Crystal record: Ta4Pt3 (P6/mmm)

Ta4Pt3 was modelled from Ta4Co3 (P6/mmm) by replacing Co by Pt.

Method
The geometry is from r2SCAN (our DFT code, 500 eV cutoff) under symmetry constraints. Values from PBEsol (our DFT code) follow a separate relaxation.

Computing times, on virtual CPUs of a shared AMD EPYC server
Method | k-points | One run
r2SCAN (our DFT code) | 9×9×7 | 39 s on 1 CPU
PBEsol (our DFT code) | 9×9×7 | 28 s on 1 CPU
TPSS (VASP) | 9×9×7 | not given
MS-PBEl (VASP) | 9×9×7 | not given
HSE06 (our DFT code) | 7×7×6 | 30 s on 6 CPUs
HSE12s+SOC (our DFT code) | 7×7×6 | 93 s on 16 CPUs
One run is the wall time to compute the 7-atom cell from scratch, at fixed geometry with those k-points, plus any analysis of its bands, orbitals and charges, which differs between methods.

The resistivity is only the part that phonons cause in a perfect, ordered crystal, by the Boltzmann equation with harmonic phonons and no thermal expansion. In tests, half of 74 compounds measured 1.1 to 2 times r2SCAN's value, or 1.2 to 2.1 times PBEsol's, in part from their defects. A quarter measured more, carbides often several times as much, and a few about a third less than was computed. Spin-orbit coupling is left out, and can matter with Pt or Ta: in tests with Ta, W, Re, Ir and Pt, leaving it out put the resistivity 4 to 36% low. The mean over directions is the inverse of the mean conductivity, and is near a polycrystal's value.

Structure
The crystal is hexagonal (P6/mmm). Its primitive cell in POSCAR format:
Ta4Pt3
1.0
5.1759 0 0
-2.588 4.4825 0
0 0 5.0492
Pt Ta
3 4
Direct
0.5 0 0.5
0.5 0.5 0.5
0 0.5 0.5
0.3333 0.6667 0
0.6667 0.3333 0
0 0 0.2412
0 0 0.7588

Properties
Method | Formation energy (eV/atom) | Volume per atom (Å³) | Resistivity from phonons at 300 K (mean over directions), in μΩ cm | Bulk modulus (GPa)
r2SCAN | −0.519 | 16.74 | 31.7 | n/a
PBEsol | −0.492 | 16.50 | 32.4 | 269

It has no band gap in r2SCAN, and the states at the Fermi level are mainly Ta d and Pt d. It has none in HSE06 or HSE12s+SOC either. The force field EAM disagrees on the bulk modulus, giving 183 GPa.

Stability
At 0 K, r2SCAN finds no imaginary vibration in a supercell of 189 atoms.